Relaxed structures: Sn5Ge3Si4

In Sn5Ge3Si4, one Si atom in 8 (next to 2 Ge and 2 Si) was replaced by P or Ga. All runs used one cell of 24 atoms, in which the atoms and the lattice relaxed.

Sn5Ge3Si4 (Pm), relaxed in r2SCAN+SOC (our DFT code):
{"group": "Pm", "cell": {"a": 7.34, "b": 4.196, "c": 10.311, "beta": 90.17}, "sites": [["Ge", "1a", 0.184, 0, 0.8929], ["Ge", "1b", 0.3336, 0.5, 0.8167], ["Ge", "1b", 0.3537, 0.5, 0.5774], ["Si", "1a", 0.5041, 0, 0.4998], ["Si", "1a", 0.5105, 0, 0.2667], ["Si", "1a", 0.8114, 0, 0.5824], ["Si", "1b", 0.644, 0.5, 0.1897], ["Sn", "1a", 0.192, 0, 0.1505], ["Sn", "1a", 0.836, 0, 0.8331], ["Sn", "1b", 0.6457, 0.5, 0.9388], ["Sn", "1b", 0.9869, 0.5, 0.2414], ["Sn", "1b", 0.998, 0.5, 0.5104]]}

Sn5Ge3Si4 (Pm), relaxed in LDA (CP2K):
{"group": "Pm", "cell": {"a": 7.209, "b": 4.133, "c": 10.139, "beta": 90.02}, "sites": [["Ge", "1a", 0.1826, 0, 0.8938], ["Ge", "1b", 0.3328, 0.5, 0.8176], ["Ge", "1b", 0.353, 0.5, 0.578], ["Si", "1a", 0.5036, 0, 0.4999], ["Si", "1a", 0.5106, 0, 0.2657], ["Si", "1a", 0.8126, 0, 0.5826], ["Si", "1b", 0.6457, 0.5, 0.1885], ["Sn", "1a", 0.191, 0, 0.1513], ["Sn", "1a", 0.8348, 0, 0.8336], ["Sn", "1b", 0.646, 0.5, 0.9373], ["Sn", "1b", 0.9889, 0.5, 0.242], ["Sn", "1b", 0.9984, 0.5, 0.5097]]}

P substituting for Si (next to 2 Ge and 2 Si) in Sn5Ge3Si4 (Pm), 1 in 8, relaxed in r2SCAN (our DFT code):
24
Lattice="0 8.5026 0 7.3111 4.2513 -0.0084 0.0116 4.2513 -10.237" pbc="T T T"
Sn 4.722 8.527 -9.638
Sn 4.722 12.729 -9.638
Ge 1.371 6.377 -9.118
Ge 1.346 10.628 -9.104
Sn 6.07 14.88 -8.565
Sn 6.121 10.628 -8.55
Ge 2.449 8.503 -8.352
Ge 2.449 12.754 -8.352
Si 5.902 6.377 -5.962
Si 5.95 10.628 -5.967
Ge 2.595 4.192 -5.885
Ge 2.595 8.562 -5.885
Sn 7.28 8.494 -5.225
Sn 7.28 12.763 -5.225
P 3.69 6.377 -5.128
Si 3.707 10.628 -5.112
Si 3.763 6.377 -2.774
Si 3.762 10.628 -2.73
Sn 7.235 8.493 -2.456
Sn 7.235 12.763 -2.456
Si 4.708 4.256 -1.991
Si 4.708 8.498 -1.991
Sn 1.417 6.377 -1.558
Sn 1.429 2.126 -1.536

P substituting for Si (next to 2 Ge and 2 Si) in Sn5Ge3Si4 (Pm), 1 in 8, relaxed in PBEsol (our DFT code):
24
Lattice="0 8.4734 0 7.2822 4.2367 -0.0161 0.0225 4.2367 -10.2032" pbc="T T T"
Sn 4.699 8.505 -9.633
Sn 4.699 12.678 -9.633
Ge 1.375 6.355 -9.087
Ge 1.342 10.592 -9.05
Sn 6.101 10.592 -8.53
Sn 6.036 14.828 -8.549
Ge 2.449 8.471 -8.32
Ge 2.449 12.713 -8.32
Si 5.875 6.355 -5.952
Si 5.925 10.592 -5.954
Ge 2.597 4.19 -5.858
Ge 2.597 8.52 -5.858
Sn 7.256 8.466 -5.219
Sn 7.256 12.717 -5.219
P 3.676 6.355 -5.112
Si 3.698 10.592 -5.095
Si 3.761 6.355 -2.771
Si 3.758 10.592 -2.725
Sn 7.218 8.471 -2.451
Sn 7.218 12.713 -2.451
Si 4.693 4.241 -2.009
Si 4.693 8.469 -2.009
Sn 1.438 2.118 -1.531
Sn 1.438 6.355 -1.532

P substituting for Si (next to 2 Ge and 2 Si) in Sn5Ge3Si4 (Pm), 1 in 8, relaxed in r2SCAN+SOC (our DFT code):
24
Lattice="0 8.5008 0 7.3098 4.2504 -0.008 0.0111 4.2504 -10.2343" pbc="T T T"
Sn 4.721 8.525 -9.633
Sn 4.721 12.727 -9.633
Ge 1.37 6.376 -9.119
Ge 1.345 10.626 -9.102
Sn 6.069 14.876 -8.562
Sn 6.12 10.626 -8.546
Ge 2.447 8.501 -8.35
Ge 2.447 12.751 -8.35
Si 5.902 6.376 -5.96
Si 5.948 10.626 -5.965
Ge 2.593 4.191 -5.884
Ge 2.593 8.56 -5.884
Sn 7.278 8.493 -5.224
Sn 7.278 12.759 -5.224
P 3.69 6.376 -5.126
Si 3.705 10.626 -5.11
Si 3.765 6.376 -2.772
Si 3.759 10.626 -2.727
Sn 7.234 8.494 -2.456
Sn 7.234 12.758 -2.456
Si 4.708 4.254 -1.988
Si 4.708 8.497 -1.988
Sn 1.419 6.376 -1.558
Sn 1.424 2.125 -1.539

P substituting for Si (next to 2 Ge and 2 Si) in Sn5Ge3Si4 (Pm), 1 in 8, relaxed in HSE06 (our DFT code):
24
Lattice="0 8.4906 0 7.3067 4.2453 -0.0071 0.0099 4.2453 -10.2249" pbc="T T T"
Sn 4.716 8.515 -9.623
Sn 4.716 12.712 -9.623
Ge 1.363 6.368 -9.112
Ge 1.34 10.613 -9.099
Sn 6.063 14.859 -8.554
Sn 6.112 10.613 -8.538
Ge 2.444 8.491 -8.34
Ge 2.444 12.735 -8.34
Si 5.9 6.368 -5.954
Si 5.95 10.613 -5.958
Ge 2.592 4.187 -5.869
Ge 2.592 8.548 -5.869
Sn 7.274 8.48 -5.219
Sn 7.274 12.747 -5.219
P 3.685 6.368 -5.126
Si 3.706 10.613 -5.105
Si 3.76 6.368 -2.774
Si 3.758 10.613 -2.724
Sn 7.233 8.481 -2.456
Sn 7.233 12.745 -2.456
Si 4.711 4.25 -1.984
Si 4.711 8.486 -1.984
Sn 1.416 6.368 -1.561
Sn 1.427 2.123 -1.538

P substituting for Si (next to 2 Ge and 2 Si) in Sn5Ge3Si4 (Pm), 1 in 8, relaxed in LDA (CP2K):
24
Lattice="0 8.3712 0 7.1758 4.1856 -0.0199 0.0277 4.1856 -10.0563" pbc="T T T"
Sn 4.654 8.396 -9.461
Sn 4.654 12.532 -9.461
Ge 1.35 6.278 -8.972
Ge 1.33 10.464 -8.947
Sn 6.013 10.464 -8.413
Sn 5.964 14.65 -8.432
Ge 2.412 8.367 -8.218
Ge 2.412 12.561 -8.218
Si 5.816 6.278 -5.871
Si 5.856 10.464 -5.873
Ge 2.552 4.133 -5.79
Ge 2.552 8.423 -5.79
Sn 7.156 8.365 -5.139
Sn 7.156 12.562 -5.139
P 3.623 6.278 -5.047
Si 3.644 10.464 -5.026
Si 3.698 6.278 -2.717
Si 3.695 10.464 -2.673
Sn 7.119 8.365 -2.429
Sn 7.119 12.563 -2.429
Si 4.635 4.189 -1.953
Si 4.635 8.368 -1.953
Sn 1.392 2.093 -1.523
Sn 1.386 6.278 -1.536

Ga substituting for Si (next to 2 Ge and 2 Si) in Sn5Ge3Si4 (Pm), 1 in 8, relaxed in r2SCAN (our DFT code):
24
Lattice="0 8.2859 0 7.3905 4.143 0.0346 -0.0487 4.143 -10.415" pbc="T T T"
Sn 4.717 8.259 -9.747
Sn 4.717 12.456 -9.747
Ge 1.335 10.357 -9.352
Ge 1.326 6.214 -9.296
Sn 6.153 10.357 -8.611
Sn 6.204 14.5 -8.595
Ge 2.425 8.304 -8.467
Ge 2.425 12.411 -8.467
Ge 2.594 4.145 -6.003
Si 5.975 6.214 -6.04
Ge 2.594 8.284 -6.003
Si 5.957 10.357 -6.022
Sn -0.008 4.121 -5.351
Sn -0.008 8.308 -5.351
Ga 3.699 6.214 -5.174
Si 3.665 10.357 -5.208
Si 3.744 10.357 -2.778
Si 3.754 6.214 -2.74
Sn 7.244 8.288 -2.53
Sn 7.244 12.427 -2.53
Si 4.73 4.143 -1.922
Si 4.73 8.286 -1.922
Sn 1.425 6.214 -1.571
Sn 1.411 2.071 -1.549

Ga substituting for Si (next to 2 Ge and 2 Si) in Sn5Ge3Si4 (Pm), 1 in 8, relaxed in PBEsol (our DFT code):
24
Lattice="0 8.2473 0 7.3702 4.1237 0.0377 -0.053 4.1237 -10.3907" pbc="T T T"
Sn 4.695 8.215 -9.73
Sn 4.695 12.403 -9.73
Ge 1.318 6.185 -9.269
Ge 1.332 10.309 -9.329
Sn 6.126 10.309 -8.59
Sn 6.187 14.433 -8.572
Ge 2.416 8.265 -8.439
Ge 2.416 12.353 -8.439
Ge 2.589 4.128 -5.981
Si 5.951 6.185 -6.021
Ge 2.589 8.243 -5.981
Si 5.934 10.309 -6.003
Sn -0.008 4.102 -5.345
Sn -0.008 8.269 -5.345
Ga 3.686 6.185 -5.156
Si 3.651 10.309 -5.191
Si 3.734 10.309 -2.774
Si 3.747 6.185 -2.735
Sn 7.221 8.249 -2.525
Sn 7.221 12.37 -2.525
Si 4.712 4.122 -1.92
Si 4.712 8.249 -1.92
Sn 1.426 6.185 -1.566
Sn 1.413 2.062 -1.54

Ga substituting for Si (next to 2 Ge and 2 Si) in Sn5Ge3Si4 (Pm), 1 in 8, relaxed in r2SCAN+SOC (our DFT code):
24
Lattice="0 8.2815 0 7.3911 4.1408 0.0361 -0.0509 4.1408 -10.4094" pbc="T T T"
Sn 4.716 8.255 -9.739
Sn 4.716 12.449 -9.739
Ge 1.325 6.211 -9.293
Ge 1.331 10.352 -9.346
Sn 6.154 10.352 -8.605
Sn 6.202 14.493 -8.588
Ge 2.423 8.3 -8.463
Ge 2.423 12.404 -8.463
Ge 2.593 4.144 -5.999
Si 5.975 6.211 -6.033
Ge 2.593 8.279 -5.999
Si 5.957 10.352 -6.017
Sn -0.009 4.119 -5.35
Sn -0.009 8.303 -5.35
Ga 3.699 6.211 -5.171
Si 3.665 10.352 -5.205
Si 3.743 10.352 -2.774
Si 3.754 6.211 -2.737
Sn 7.243 8.284 -2.529
Sn 7.243 12.419 -2.529
Si 4.73 4.14 -1.92
Si 4.73 8.282 -1.92
Sn 1.409 2.07 -1.55
Sn 1.424 6.211 -1.57

Ga substituting for Si (next to 2 Ge and 2 Si) in Sn5Ge3Si4 (Pm), 1 in 8, relaxed in HSE06 (our DFT code):
24
Lattice="0 8.2547 0 7.4029 4.1274 0.038 -0.0535 4.1274 -10.4215" pbc="T T T"
Sn 4.716 8.225 -9.75
Sn 4.716 12.412 -9.75
Ge 1.326 10.318 -9.364
Ge 1.318 6.191 -9.306
Sn 6.161 10.318 -8.608
Sn 6.215 14.446 -8.592
Ge 2.424 8.274 -8.475
Ge 2.424 12.363 -8.475
Ge 2.59 4.126 -6.006
Si 5.986 6.191 -6.041
Ge 2.59 8.256 -6.006
Si 5.965 10.318 -6.021
Sn -0.009 4.105 -5.359
Sn -0.009 8.277 -5.359
Ga 3.705 6.191 -5.173
Si 3.672 10.318 -5.206
Si 3.751 10.318 -2.774
Si 3.763 6.191 -2.731
Sn 7.25 8.257 -2.539
Sn 7.25 12.38 -2.539
Si 4.743 4.126 -1.914
Si 4.743 8.256 -1.914
Sn 1.419 2.064 -1.551
Sn 1.432 6.191 -1.573

Ga substituting for Si (next to 2 Ge and 2 Si) in Sn5Ge3Si4 (Pm), 1 in 8, relaxed in LDA (CP2K):
24
Lattice="0 8.1769 0 7.2526 4.0884 0.0266 -0.0374 4.0884 -10.2313" pbc="T T T"
Sn 4.648 8.151 -9.562
Sn 4.648 12.291 -9.562
Ge 1.31 10.221 -9.201
Ge 1.307 6.133 -9.148
Sn 6.042 10.221 -8.474
Sn 6.087 14.31 -8.454
Ge 2.382 8.196 -8.33
Ge 2.382 12.246 -8.33
Ge 2.549 4.094 -5.904
Si 5.875 6.133 -5.937
Ge 2.549 8.172 -5.904
Si 5.865 10.221 -5.923
Sn -0.002 4.066 -5.248
Sn -0.002 8.2 -5.248
Ga 3.627 6.133 -5.089
Si 3.599 10.221 -5.122
Si 3.685 6.133 -2.688
Si 3.677 10.221 -2.722
Sn 7.124 8.179 -2.495
Sn 7.124 12.263 -2.495
Si 4.654 4.089 -1.879
Si 4.654 8.176 -1.879
Sn 1.385 6.133 -1.556
Sn 1.373 2.044 -1.537
